Relaxed structures: InGa3P2Sb2

One point defect at a time was put into InGa3P2Sb2: Ga-on-P antisite (site 2 of 2); Sb vacancy (next to 1 Ga and 3 In). The perfect cell has 32 atoms. Its lattice was held, and the atoms relaxed.

InGa3P2Sb2 (R3m), relaxed in r2SCAN (VASP):
{"group": "R3m", "cell": {"a": 4.164, "c": 41.292}, "sites": [["Ga", "3a", 0, 0, 0.2502], ["Ga", "3a", 0, 0, 0.5102], ["Ga", "3a", 0, 0, 0.99], ["In", "3a", 0, 0, 0.7479], ["P", "3a", 0, 0, 0.1926], ["P", "3a", 0, 0, 0.933], ["Sb", "3a", 0, 0, 0.4457], ["Sb", "3a", 0, 0, 0.6804]]}

InGa3P2Sb2 (R3m), relaxed in PBEsol (VASP):
{"group": "R3m", "cell": {"a": 4.145, "c": 41.15}, "sites": [["Ga", "3a", 0, 0, 0.2502], ["Ga", "3a", 0, 0, 0.5103], ["Ga", "3a", 0, 0, 0.9899], ["In", "3a", 0, 0, 0.7479], ["P", "3a", 0, 0, 0.1925], ["P", "3a", 0, 0, 0.9329], ["Sb", "3a", 0, 0, 0.4458], ["Sb", "3a", 0, 0, 0.6805]]}

A neutral Ga-on-P antisite (site 2 of 2) in InGa3P2Sb2 (R3m), 32-atom cell, relaxed in r2SCAN (VASP):
{"group": "R3m", "cell": {"a": 8.327, "c": 41.292}, "sites": [["Ga", "3a", 0, 0, 0.0103], ["Ga", "3a", 0, 0, 0.0674], ["Ga", "3a", 0, 0, 0.4903], ["Ga", "3a", 0, 0, 0.7496], ["Ga", "9b", 0.0012, 0.5006, 0.7497], ["Ga", "9b", 0.1674, 0.3348, 0.344], ["Ga", "9b", 0.1675, 0.335, 0.8226], ["In", "3a", 0, 0, 0.2527], ["In", "9b", 0.0024, 0.5012, 0.2522], ["P", "3a", 0, 0, 0.8073], ["P", "9b", 0.0009, 0.5004, 0.0672], ["P", "9b", 0.1689, 0.3378, 0.1408], ["Sb", "3a", 0, 0, 0.3201], ["Sb", "3a", 0, 0, 0.5537], ["Sb", "9b", 0.0001, 0.5, 0.554], ["Sb", "9b", 0.1667, 0.3335, 0.6523]]}

A neutral Ga-on-P antisite (site 2 of 2) in InGa3P2Sb2 (R3m), 32-atom cell, relaxed in PBEsol (VASP):
{"group": "R3m", "cell": {"a": 8.29, "c": 41.15}, "sites": [["Ga", "3a", 0, 0, 0.0113], ["Ga", "3a", 0, 0, 0.0685], ["Ga", "3a", 0, 0, 0.4899], ["Ga", "3a", 0, 0, 0.7497], ["Ga", "9b", 0.0003, 0.5002, 0.7497], ["Ga", "9b", 0.1676, 0.3352, 0.3442], ["Ga", "9b", 0.1676, 0.3352, 0.8219], ["In", "3a", 0, 0, 0.2528], ["In", "9b", 0.0021, 0.5011, 0.2524], ["P", "3a", 0, 0, 0.8075], ["P", "9b", 0.0011, 0.5005, 0.0675], ["P", "9b", 0.1691, 0.3382, 0.1409], ["Sb", "3a", 0, 0, 0.3201], ["Sb", "3a", 0, 0, 0.5535], ["Sb", "9b", 0, 0.5, 0.5535], ["Sb", "9b", 0.1673, 0.3345, 0.6523]]}

A neutral Sb vacancy (next to 1 Ga and 3 In) in InGa3P2Sb2 (R3m), 32-atom cell, spin-polarized, relaxed in r2SCAN (VASP):
{"group": "R3m", "cell": {"a": 8.327, "c": 41.292}, "sites": [["Ga", "3a", 0, 0, 0.0083], ["Ga", "3a", 0, 0, 0.4808], ["Ga", "3a", 0, 0, 0.7507], ["Ga", "9b", 0.0059, 0.5029, 0.4936], ["Ga", "9b", 0.1667, 0.3334, 0.0839], ["Ga", "9b", 0.1669, 0.3338, 0.3431], ["In", "3a", 0, 0, 0.2491], ["In", "9b", 0.0739, 0.537, 0.2489], ["P", "3a", 0, 0, 0.0667], ["P", "3a", 0, 0, 0.8081], ["P", "9b", 0.0004, 0.5002, 0.0671], ["P", "9b", 0.0017, 0.5009, 0.809], ["Sb", "3a", 0, 0, 0.3182], ["Sb", "9b", 0.0024, 0.5012, 0.3181], ["Sb", "9b", 0.0178, 0.5089, 0.5576]]}

A neutral Sb vacancy (next to 1 Ga and 3 In) in InGa3P2Sb2 (R3m), 32-atom cell, spin-polarized, relaxed in PBEsol (VASP):
{"group": "R3m", "cell": {"a": 8.29, "c": 41.15}, "sites": [["Ga", "3a", 0, 0, 0.0093], ["Ga", "3a", 0, 0, 0.4826], ["Ga", "3a", 0, 0, 0.7505], ["Ga", "9b", 0.0057, 0.5029, 0.4935], ["Ga", "9b", 0.167, 0.334, 0.084], ["Ga", "9b", 0.1684, 0.3368, 0.3433], ["In", "3a", 0, 0, 0.2492], ["In", "9b", 0.0874, 0.5437, 0.248], ["P", "3a", 0, 0, 0.0674], ["P", "3a", 0, 0, 0.808], ["P", "9b", 0.0005, 0.5002, 0.0673], ["P", "9b", 0.0022, 0.5011, 0.8093], ["Sb", "3a", 0, 0, 0.318], ["Sb", "9b", 0.0003, 0.5002, 0.3171], ["Sb", "9b", 0.0269, 0.5134, 0.5578]]}
